Relaxed structures: Cd5ZnSe4Te2

In Cd5ZnSe4Te2, one Se atom in 16 (site 2 of 4) was replaced by P or Cl. All runs used one cell of 48 atoms, in which the atoms and the lattice relaxed.

P substituting for Se (site 2 of 4) in Cd5ZnSe4Te2 (P3m1), 1 in 16, relaxed in r2SCAN:
{"group": "P3m1", "cell": {"a": 8.699, "c": 21.719}, "sites": [["Cd", "1a", 0, 0, 0.0222], ["Cd", "1a", 0, 0, 0.319], ["Cd", "1a", 0, 0, 0.6688], ["Cd", "1c", "2/3", "1/3", 0.4811], ["Cd", "1c", "2/3", "1/3", 0.8549], ["Cd", "3d", 0.0019, 0.5009, 0.0173], ["Cd", "3d", 0.1669, 0.3338, 0.4812], ["Cd", "3d", 0.167, 0.334, 0.8543], ["Cd", "3d", 0.5001, 0.0001, 0.6686], ["Cd", "3d", 0.5001, 0.0002, 0.318], ["P", "1a", 0, 0, 0.1369], ["Se", "1a", 0, 0, 0.443], ["Se", "1c", "2/3", "1/3", 0.2797], ["Se", "1c", "2/3", "1/3", 0.9744], ["Se", "3d", 0.1662, 0.3323, 0.9736], ["Se", "3d", 0.1667, 0.3333, 0.2806], ["Se", "3d", 0.5001, 0.0001, 0.4422], ["Se", "3d", 0.5001, 0.0002, 0.1384], ["Te", "1a", 0, 0, 0.7975], ["Te", "1c", "2/3", "1/3", 0.6132], ["Te", "3d", 0.1667, 0.3333, 0.6134], ["Te", "3d", 0.5003, 0.0006, 0.7973], ["Zn", "1c", "2/3", "1/3", 0.1645], ["Zn", "3d", 0.1532, 0.3064, 0.1657]]}

P substituting for Se (site 2 of 4) in Cd5ZnSe4Te2 (P3m1), 1 in 16, relaxed in PBEsol:
{"group": "P3m1", "cell": {"a": 8.617, "c": 21.531}, "sites": [["Cd", "1a", 0, 0, 0.0221], ["Cd", "1a", 0, 0, 0.319], ["Cd", "1a", 0, 0, 0.669], ["Cd", "1c", "2/3", "1/3", 0.4817], ["Cd", "1c", "2/3", "1/3", 0.8549], ["Cd", "3d", 0.0022, 0.5011, 0.0171], ["Cd", "3d", 0.1668, 0.3336, 0.4817], ["Cd", "3d", 0.1671, 0.3341, 0.8541], ["Cd", "3d", 0.5001, 0.0001, 0.6688], ["Cd", "3d", 0.5001, 0.0001, 0.3184], ["P", "1a", 0, 0, 0.1369], ["Se", "1a", 0, 0, 0.443], ["Se", "1c", "2/3", "1/3", 0.2796], ["Se", "1c", "2/3", "1/3", 0.9746], ["Se", "3d", 0.0007, 0.5004, 0.1384], ["Se", "3d", 0.166, 0.3319, 0.9735], ["Se", "3d", 0.1668, 0.3335, 0.2804], ["Se", "3d", 0.5001, 0.0001, 0.4425], ["Te", "1a", 0, 0, 0.7974], ["Te", "1c", "2/3", "1/3", 0.6134], ["Te", "3d", 0.1667, 0.3333, 0.6135], ["Te", "3d", 0.5004, 0.0008, 0.7973], ["Zn", "1c", "2/3", "1/3", 0.164], ["Zn", "3d", 0.1541, 0.3081, 0.1649]]}

Cl substituting for Se (site 2 of 4) in Cd5ZnSe4Te2 (P3m1), 1 in 16, relaxed in r2SCAN:
48
Lattice="8.8642 -0.003 0.0285 -4.4347 7.681 0 0.0694 0.0401 21.4668" pbc="T T T"
Cd 2.074 1.203 0.158
Cd -0.024 5.112 0.25
Cd 6.588 1.275 0.268
Cd 4.394 5.075 0.268
Cl 1.83 1.061 2.779
Se 6.735 1.316 2.946
Se 0.023 5.139 2.941
Se 4.503 5.182 2.946
Zn -2.173 3.871 3.635
Zn 4.329 7.625 3.588
Zn 2.279 4.607 3.779
Zn 0.69 7.358 3.779
Se 0.02 0.016 6.014
Se 4.502 0.015 6.085
Se -2.182 3.866 6.093
Se 2.26 3.898 6.085
Cd 2.229 1.292 6.8
Cd 6.705 1.313 6.948
Cd 0.02 5.137 6.943
Cd 4.485 5.158 6.948
Se 2.265 1.313 9.483
Se 6.701 1.306 9.595
Se 0.042 5.15 9.585
Se 4.478 5.158 9.595
Cd 0.068 0.044 10.383
Cd 4.462 0.039 10.378
Cd -2.178 3.868 10.389
Cd 2.261 3.852 10.378
Te 4.458 0.024 13.221
Te -2.174 3.87 13.227
Te 2.246 3.856 13.221
Te 8.903 0.025 13.252
Cd 2.251 1.304 14.346
Cd 6.671 1.299 14.335
Cd 0.042 5.15 14.34
Cd 4.456 5.135 14.335
Te 2.231 1.293 17.17
Te 6.649 1.309 17.162
Te 4.454 5.111 17.162
Te 0.045 5.152 17.171
Cd 4.42 7.678 18.225
Cd 2.241 3.845 18.292
Cd 6.687 3.866 18.279
Cd 0.011 7.707 18.292
Se 6.695 3.87 20.938
Se 4.382 7.656 20.884
Se 4.429 0.04 20.957
Se 2.244 3.823 20.957

Cl substituting for Se (site 2 of 4) in Cd5ZnSe4Te2 (P3m1), 1 in 16, relaxed in PBEsol:
48
Lattice="8.7831 -0.0026 0.0295 -4.3938 7.6103 0 0.0718 0.0415 21.283" pbc="T T T"
Cd 2.05 1.189 0.155
Cd -0.022 5.066 0.239
Cd 6.525 1.264 0.261
Cd 4.352 5.026 0.261
Cl 1.823 1.057 2.749
Se 6.677 1.315 2.915
Se 0.01 5.084 2.906
Se 4.473 5.133 2.915
Zn 4.297 7.559 3.544
Zn -2.158 3.832 3.6
Zn 2.256 4.572 3.749
Zn 0.689 7.285 3.749
Se 0.021 0.017 5.96
Se 4.463 0.016 6.048
Se -2.16 3.831 6.048
Se 2.241 3.865 6.048
Cd 2.208 1.28 6.749
Cd 6.649 1.3 6.896
Cd 0.023 5.091 6.892
Cd 4.446 5.115 6.896
Se 2.247 1.302 9.41
Se 6.643 1.296 9.523
Se 0.042 5.103 9.514
Se 4.439 5.112 9.523
Cd 0.07 0.045 10.305
Cd 4.423 0.04 10.297
Cd -2.157 3.833 10.309
Cd 2.242 3.818 10.297
Te 4.418 0.026 13.111
Te 8.824 0.026 13.145
Te -2.151 3.836 13.118
Te 2.227 3.821 13.111
Cd 2.232 1.294 14.226
Cd 6.611 1.289 14.215
Cd 0.044 5.104 14.22
Cd 4.417 5.088 14.215
Te 2.209 1.281 17.018
Te 6.587 1.301 17.011
Te 0.05 5.107 17.019
Te 4.416 5.062 17.011
Cd 2.223 3.808 18.13
Cd 6.631 3.833 18.117
Cd 0.011 7.639 18.13
Cd 4.378 7.606 18.063
Se 4.34 7.584 20.698
Se 4.39 0.041 20.769
Se 2.227 3.788 20.769
Se 6.637 3.837 20.752
